Relaxed structures: PtNiCuAl2

Films of PtNiCuAl2 with (11-20) faces were cut to different thicknesses. Each has the bulk's composition, and bare surfaces. Indices refer to the conventional cell of the ordered crystal (P3m1). The in-plane lattice was held at the bulk's, and all atoms relaxed.

The (11-20) surface of PtNiCuAl2 (P3m1), 4.1 Å film, relaxed in PBEsol (VASP):
10
Lattice="5.0095 0 0 0 7.0275 0 0 0 15.0287" pbc="T T F"
Cu 0.237 3.507 6.34
Al 1.687 1.163 6.534
Al 3.173 5.875 6.541
Pt 4.179 1.1 6.643
Ni 0.743 5.923 6.655
Ni 0.743 2.41 8.374
Pt 4.179 4.614 8.386
Al 3.173 2.361 8.487
Al 1.687 4.676 8.495
Cu 0.237 7.021 8.689

The (11-20) surface of PtNiCuAl2 (P3m1), 6.1 Å film, relaxed in PBEsol (VASP):
15
Lattice="5.0095 0 0 0 7.0275 0 0 0 17.0573" pbc="T T F"
Pt 4.142 1.153 6.531
Cu 0.215 3.505 6.469
Al 1.655 1.164 6.565
Ni 0.775 5.881 6.585
Al 3.225 5.875 6.571
Cu 0.186 0.024 8.529
Al 3.237 2.317 8.529
Ni 0.79 2.374 8.529
Pt 4.155 4.645 8.529
Al 1.667 4.677 8.529
Al 1.655 1.164 10.492
Pt 4.142 1.153 10.527
Ni 0.775 5.881 10.472
Al 3.225 5.875 10.487
Cu 0.215 3.505 10.589

The (11-20) surface of PtNiCuAl2 (P3m1), 8.1 Å film, relaxed in PBEsol (VASP):
20
Lattice="5.0095 0 0 0 7.0275 0 0 0 19.086" pbc="T T F"
Cu 0.244 3.5 6.44
Al 1.686 1.165 6.544
Al 3.168 5.891 6.508
Pt 4.17 1.144 6.582
Ni 0.737 5.908 6.591
Pt 4.134 4.67 8.438
Ni 0.797 2.34 8.485
Al 1.651 4.683 8.529
Cu 0.204 0.005 8.607
Al 3.248 2.316 8.581
Cu 0.204 3.519 10.479
Al 3.248 5.83 10.504
Al 1.651 1.17 10.557
Pt 4.134 1.156 10.648
Ni 0.797 5.854 10.601
Ni 0.737 2.395 12.495
Al 1.686 4.678 12.542
Pt 4.17 4.658 12.504
Al 3.168 2.378 12.578
Cu 0.244 7.014 12.646
